Relaxed structures: CuAlO2

In CuAlO2, one Cu atom in 16 was replaced by Sc, Zr or Re. All runs used one cell of 64 atoms, in which the atoms and the lattice relaxed.

Sc substituting for Cu in CuAlO2 (R-3m), 1 in 16, spin-polarized, relaxed in r2SCAN:
{"group": "R-3m", "cell": {"a": 11.396, "c": 17.089}, "sites": [["Al", "3b", 0, 0, 0.5], ["Al", "9d", 0, 0.5, 0.5], ["Al", "18g", 0, 0.2502, 0.5], ["Al", "18h", 0.0839, 0.1678, 0.1705], ["Cu", "9e", 0, 0.5, 0], ["Cu", "18f", 0, 0.2463, 0], ["Cu", "18h", 0.0845, 0.169, 0.6652], ["O", "6c", 0, 0, 0.117], ["O", "18h", 0.0012, 0.5006, 0.1088], ["O", "18h", 0.0835, 0.167, 0.5562], ["O", "18h", 0.0844, 0.1688, 0.7741], ["O", "36i", 0.0007, 0.2497, 0.1113], ["Sc", "3a", 0, 0, 0]]}

Sc substituting for Cu in CuAlO2 (R-3m), 1 in 16, spin-polarized, relaxed in PBEsol:
{"group": "R-3m", "cell": {"a": 11.414, "c": 17.043}, "sites": [["Al", "3b", 0, 0, 0.5], ["Al", "9d", 0, 0.5, 0.5], ["Al", "18g", 0, 0.2502, 0.5], ["Al", "18h", 0.0839, 0.1678, 0.1705], ["Cu", "9e", 0, 0.5, 0], ["Cu", "18f", 0, 0.2463, 0], ["Cu", "18h", 0.0845, 0.1691, 0.6653], ["O", "6c", 0, 0, 0.1167], ["O", "18h", 0.0012, 0.5006, 0.1085], ["O", "18h", 0.0835, 0.167, 0.5565], ["O", "18h", 0.0844, 0.1688, 0.7739], ["O", "36i", 0.0007, 0.2497, 0.1109], ["Sc", "3a", 0, 0, 0]]}

Sc substituting for Cu in CuAlO2 (R-3m), 1 in 16, spin-polarized, relaxed in r2SCAN+rVV10:
{"group": "R-3m", "cell": {"a": 11.361, "c": 17.064}, "sites": [["Al", "3b", 0, 0, 0.5], ["Al", "9d", 0, 0.5, 0.5], ["Al", "18g", 0, 0.2502, 0.5], ["Al", "18h", 0.0839, 0.1678, 0.1705], ["Cu", "9e", 0, 0.5, 0], ["Cu", "18f", 0, 0.2467, 0], ["Cu", "18h", 0.0845, 0.169, 0.6652], ["O", "6c", 0, 0, 0.117], ["O", "18h", 0.0012, 0.5006, 0.1087], ["O", "18h", 0.0835, 0.1669, 0.5563], ["O", "18h", 0.0844, 0.1688, 0.774], ["O", "36i", 0.0007, 0.2497, 0.1111], ["Sc", "3a", 0, 0, 0]]}

Zr substituting for Cu in CuAlO2 (R-3m), 1 in 16, spin-polarized, relaxed in r2SCAN:
{"group": "R-3m", "cell": {"a": 11.394, "c": 17.138}, "sites": [["Al", "3b", 0, 0, 0.5], ["Al", "9d", 0, 0.5, 0.5], ["Al", "18g", 0, 0.2502, 0.5], ["Al", "18h", 0.0844, 0.1687, 0.172], ["Cu", "9e", 0, 0.5, 0], ["Cu", "18f", 0, 0.2475, 0], ["Cu", "18h", 0.0853, 0.1705, 0.6648], ["O", "6c", 0, 0, 0.1195], ["O", "18h", 0.0018, 0.5009, 0.1085], ["O", "18h", 0.0836, 0.1671, 0.5561], ["O", "18h", 0.0847, 0.1693, 0.7734], ["O", "36i", 0.0009, 0.2493, 0.1117], ["Zr", "3a", 0, 0, 0]]}

Zr substituting for Cu in CuAlO2 (R-3m), 1 in 16, spin-polarized, relaxed in PBEsol (doubtful):
{"group": "R-3m", "cell": {"a": 11.414, "c": 17.1}, "sites": [["Al", "3b", 0, 0, 0.5], ["Al", "9d", 0, 0.5, 0.5], ["Al", "18g", 0, 0.2501, 0.5], ["Al", "18h", 0.0845, 0.1691, 0.1722], ["Cu", "9e", 0, 0.5, 0], ["Cu", "18f", 0, 0.2429, 0], ["Cu", "18h", 0.0852, 0.1704, 0.6648], ["O", "6c", 0, 0, 0.1186], ["O", "18h", 0.0021, 0.501, 0.1081], ["O", "18h", 0.0836, 0.1671, 0.5564], ["O", "18h", 0.0845, 0.169, 0.7732], ["O", "36i", 0.0009, 0.2494, 0.1116], ["Zr", "3a", 0, 0, 0]]}

Zr substituting for Cu in CuAlO2 (R-3m), 1 in 16, spin-polarized, relaxed in r2SCAN+rVV10:
{"group": "R-3m", "cell": {"a": 11.359, "c": 17.111}, "sites": [["Al", "3b", 0, 0, 0.5], ["Al", "9d", 0, 0.5, 0.5], ["Al", "18g", 0, 0.2502, 0.5], ["Al", "18h", 0.0844, 0.1687, 0.172], ["Cu", "9e", 0, 0.5, 0], ["Cu", "18f", 0, 0.2479, 0], ["Cu", "18h", 0.0855, 0.171, 0.6648], ["O", "6c", 0, 0, 0.1195], ["O", "18h", 0.0019, 0.5009, 0.1084], ["O", "18h", 0.0836, 0.1671, 0.5562], ["O", "18h", 0.0847, 0.1694, 0.7733], ["O", "36i", 0.0009, 0.2493, 0.1115], ["Zr", "3a", 0, 0, 0]]}

Zr substituting for Cu in CuAlO2 (R-3m), 1 in 16, spin-polarized, relaxed in HSE06:
{"group": "R-3m", "cell": {"a": 11.436, "c": 17.114}, "sites": [["Al", "3b", 0, 0, 0.5], ["Al", "9d", 0, 0.5, 0.5], ["Al", "18g", 0, 0.2502, 0.5], ["Al", "18h", 0.0844, 0.1689, 0.1718], ["Cu", "9e", 0, 0.5, 0], ["Cu", "18f", 0, 0.2473, 0], ["Cu", "18h", 0.0851, 0.1702, 0.6649], ["O", "6c", 0, 0, 0.1193], ["O", "18h", 0.0017, 0.5009, 0.1087], ["O", "18h", 0.0836, 0.1671, 0.556], ["O", "18h", 0.0846, 0.1692, 0.7736], ["O", "36i", 0.0008, 0.2494, 0.1117], ["Zr", "3a", 0, 0, 0]]}

Re substituting for Cu in CuAlO2 (R-3m), 1 in 16, spin-polarized, relaxed in r2SCAN:
{"group": "R-3m", "cell": {"a": 11.384, "c": 17.076}, "sites": [["Al", "3b", 0, 0, 0.5], ["Al", "9d", 0, 0.5, 0.5], ["Al", "18g", 0, 0.2502, 0.5], ["Al", "18h", 0.0842, 0.1684, 0.1706], ["Cu", "9e", 0, 0.5, 0], ["Cu", "18f", 0, 0.2406, 0], ["Cu", "18h", 0.0845, 0.169, 0.6653], ["O", "6c", 0, 0, 0.1171], ["O", "18h", 0.0014, 0.5007, 0.1088], ["O", "18h", 0.0835, 0.1671, 0.5563], ["O", "18h", 0.0842, 0.1684, 0.7741], ["O", "36i", 0.0007, 0.2493, 0.1112], ["Re", "3a", 0, 0, 0]]}

Re substituting for Cu in CuAlO2 (R-3m), 1 in 16, spin-polarized, relaxed in PBEsol:
{"group": "R-3m", "cell": {"a": 11.4, "c": 17.032}, "sites": [["Al", "3b", 0, 0, 0.5], ["Al", "9d", 0, 0.5, 0.5], ["Al", "18g", 0, 0.2502, 0.5], ["Al", "18h", 0.0842, 0.1685, 0.1707], ["Cu", "9e", 0, 0.5, 0], ["Cu", "18f", 0, 0.2385, 0], ["Cu", "18h", 0.0846, 0.1691, 0.6653], ["O", "6c", 0, 0, 0.1167], ["O", "18h", 0.0015, 0.5008, 0.1084], ["O", "18h", 0.0835, 0.1671, 0.5566], ["O", "18h", 0.0842, 0.1684, 0.7738], ["O", "36i", 0.0006, 0.2493, 0.1109], ["Re", "3a", 0, 0, 0]]}

Re substituting for Cu in CuAlO2 (R-3m), 1 in 16, spin-polarized, relaxed in r2SCAN+rVV10:
{"group": "R-3m", "cell": {"a": 11.348, "c": 17.053}, "sites": [["Al", "3b", 0, 0, 0.5], ["Al", "9d", 0, 0.5, 0.5], ["Al", "18g", 0, 0.2502, 0.5], ["Al", "18h", 0.0842, 0.1684, 0.1706], ["Cu", "9e", 0, 0.5, 0], ["Cu", "18f", 0, 0.241, 0], ["Cu", "18h", 0.0845, 0.169, 0.6653], ["O", "6c", 0, 0, 0.117], ["O", "18h", 0.0014, 0.5007, 0.1087], ["O", "18h", 0.0835, 0.1671, 0.5564], ["O", "18h", 0.0842, 0.1684, 0.774], ["O", "36i", 0.0007, 0.2494, 0.1111], ["Re", "3a", 0, 0, 0]]}

Re substituting for Cu in CuAlO2 (R-3m), 1 in 16, spin-polarized, relaxed in HSE06:
{"group": "R-3m", "cell": {"a": 11.426, "c": 17.058}, "sites": [["Al", "3b", 0, 0, 0.5], ["Al", "9d", 0, 0.5, 0.5], ["Al", "18g", 0, 0.2501, 0.5], ["Al", "18h", 0.0844, 0.1687, 0.1703], ["Cu", "9e", 0, 0.5, 0], ["Cu", "18f", 0, 0.2434, 0], ["Cu", "18h", 0.0843, 0.1685, 0.6654], ["O", "6c", 0, 0, 0.1165], ["O", "18h", 0.0013, 0.5007, 0.109], ["O", "18h", 0.0835, 0.167, 0.5562], ["O", "18h", 0.084, 0.1681, 0.7746], ["O", "36i", 0.0006, 0.2495, 0.1112], ["Re", "3a", 0, 0, 0]]}
